Relaxed structures: Ti5TaCo6

Films of Ti5TaCo6 with (010) faces were cut to different thicknesses. Each has the bulk's composition, and bare surfaces. Indices refer to the conventional cell of the ordered crystal (Cmmm). On the cubic axes of the simpler crystal in which Ti and Ta aren't told apart, (010) is of the type {110}. The in-plane lattice was held at the bulk's, and all atoms relaxed.

The (010) surface of Ti5TaCo6 (Cmmm), 6.3 Å film, spin-polarized, relaxed in r2SCAN (doubtful):
12
Lattice="6.0201 0 0 0 4.2402 0 0 0 17.2142" pbc="T T F"
Ti 0 0 6.437
Ti 3.01 0 6.404
Co 1.485 2.12 6.683
Co 4.535 2.12 6.683
Co 1.502 0 8.607
Co 4.518 0 8.607
Ti 0 2.12 8.607
Ta 3.01 2.12 8.607
Co 1.485 2.12 10.531
Co 4.535 2.12 10.531
Ti 0 0 10.777
Ti 3.01 0 10.81

The (010) surface of Ti5TaCo6 (Cmmm), 6.3 Å film, spin-polarized, relaxed in PBEsol:
12
Lattice="5.9185 0 0 0 4.1819 0 0 0 17.2142" pbc="T T F"
Ti 2.959 0 6.432
Ti 0 0 6.47
Co 1.455 2.091 6.723
Co 4.463 2.091 6.723
Co 1.473 0 8.607
Co 4.446 0 8.607
Ti 0 2.091 8.607
Ta 2.959 2.091 8.607
Co 1.455 2.091 10.492
Co 4.463 2.091 10.492
Ti 0 0 10.744
Ti 2.959 0 10.782

The (010) surface of Ti5TaCo6 (Cmmm), 12.5 Å film, spin-polarized, relaxed in r2SCAN (doubtful):
24
Lattice="6.0201 0 0 0 4.2402 0 0 0 23.4841" pbc="T T F"
Ti 0 0 6.38
Ti 3.01 0 6.369
Co 1.485 2.12 6.651
Co 4.535 2.12 6.651
Co 1.495 0 8.536
Co 4.526 0 8.536
Ti 0 2.12 8.54
Ta 3.01 2.12 8.561
Ti 0 0 10.679
Ti 3.01 0 10.706
Co 1.494 2.12 10.695
Co 4.526 2.12 10.695
Co 1.494 0 12.789
Co 4.526 0 12.789
Ti 0 2.12 12.805
Ti 3.01 2.12 12.778
Ti 0 0 14.944
Ta 3.01 0 14.923
Co 1.495 2.12 14.948
Co 4.526 2.12 14.948
Co 1.485 0 16.833
Co 4.535 0 16.833
Ti 0 2.12 17.105
Ti 3.01 2.12 17.115

The (010) surface of Ti5TaCo6 (Cmmm), 12.5 Å film, spin-polarized, relaxed in PBEsol:
24
Lattice="5.9185 0 0 0 4.1819 0 0 0 23.4841" pbc="T T F"
Ti 0 0 6.449
Ti 2.959 0 6.434
Co 1.459 2.091 6.734
Co 4.46 2.091 6.734
Co 1.464 0 8.548
Co 4.454 0 8.548
Ti 0 2.091 8.589
Ta 2.959 2.091 8.615
Ti 0 0 10.692
Ti 2.959 0 10.726
Co 1.46 2.091 10.709
Co 4.459 2.091 10.709
Co 1.46 0 12.775
Co 4.459 0 12.775
Ti 0 2.091 12.792
Ti 2.959 2.091 12.758
Ti 0 0 14.895
Ta 2.959 0 14.869
Co 1.464 2.091 14.936
Co 4.454 2.091 14.936
Co 1.459 0 16.75
Co 4.46 0 16.75
Ti 0 2.091 17.035
Ti 2.959 2.091 17.051

The (010) surface of Ti5TaCo6 (Cmmm), 18.8 Å film, spin-polarized, relaxed in r2SCAN (doubtful):
36
Lattice="6.0201 0 0 0 4.2402 0 0 0 29.754" pbc="T T F"
Ti 0 0 6.332
Ti 3.01 0 6.313
Co 1.485 2.12 6.605
Co 4.535 2.12 6.605
Co 1.498 0 8.488
Co 4.522 0 8.488
Ti 0 2.12 8.494
Ta 3.01 2.12 8.51
Ti 0 0 10.635
Co 1.5 2.12 10.647
Co 4.521 2.12 10.647
Ti 3.01 0 10.67
Co 1.489 0 12.745
Co 4.531 0 12.745
Ti 0 2.12 12.754
Ti 3.01 2.12 12.76
Ti 0 0 14.877
Ta 3.01 0 14.877
Co 1.479 2.12 14.877
Co 4.542 2.12 14.877
Co 1.489 0 17.009
Co 4.531 0 17.009
Ti 0 2.12 17
Ti 3.01 2.12 16.994
Ti 0 0 19.119
Ti 3.01 0 19.084
Co 1.5 2.12 19.107
Co 4.521 2.12 19.107
Ta 3.01 2.12 21.244
Co 1.498 0 21.266
Co 4.522 0 21.266
Ti 0 2.12 21.26
Co 1.485 2.12 23.149
Co 4.535 2.12 23.149
Ti 0 0 23.422
Ti 3.01 0 23.441

The (010) surface of Ti5TaCo6 (Cmmm), 18.8 Å film, spin-polarized, relaxed in PBEsol:
36
Lattice="5.9185 0 0 0 4.1819 0 0 0 29.754" pbc="T T F"
Ti 0 0 6.45
Ti 2.959 0 6.438
Co 1.458 2.091 6.737
Co 4.46 2.091 6.737
Co 1.466 0 8.554
Co 4.452 0 8.554
Ti 0 2.091 8.589
Ta 2.959 2.091 8.616
Ti 0 0 10.685
Ti 2.959 0 10.731
Co 1.464 2.091 10.718
Co 4.454 2.091 10.718
Co 1.457 0 12.78
Co 4.462 0 12.78
Ti 0 2.091 12.779
Ti 2.959 2.091 12.777
Ti 0 0 14.877
Ta 2.959 0 14.877
Co 1.447 2.091 14.877
Co 4.471 2.091 14.877
Co 1.457 0 16.974
Co 4.462 0 16.974
Ti 0 2.091 16.975
Ti 2.959 2.091 16.976
Ti 2.959 0 19.022
Co 1.464 2.091 19.036
Co 4.454 2.091 19.036
Ti 0 0 19.069
Ta 2.959 2.091 21.138
Co 1.466 0 21.2
Co 4.452 0 21.2
Ti 0 2.091 21.165
Co 1.458 2.091 23.017
Co 4.46 2.091 23.017
Ti 0 0 23.304
Ti 2.959 0 23.316
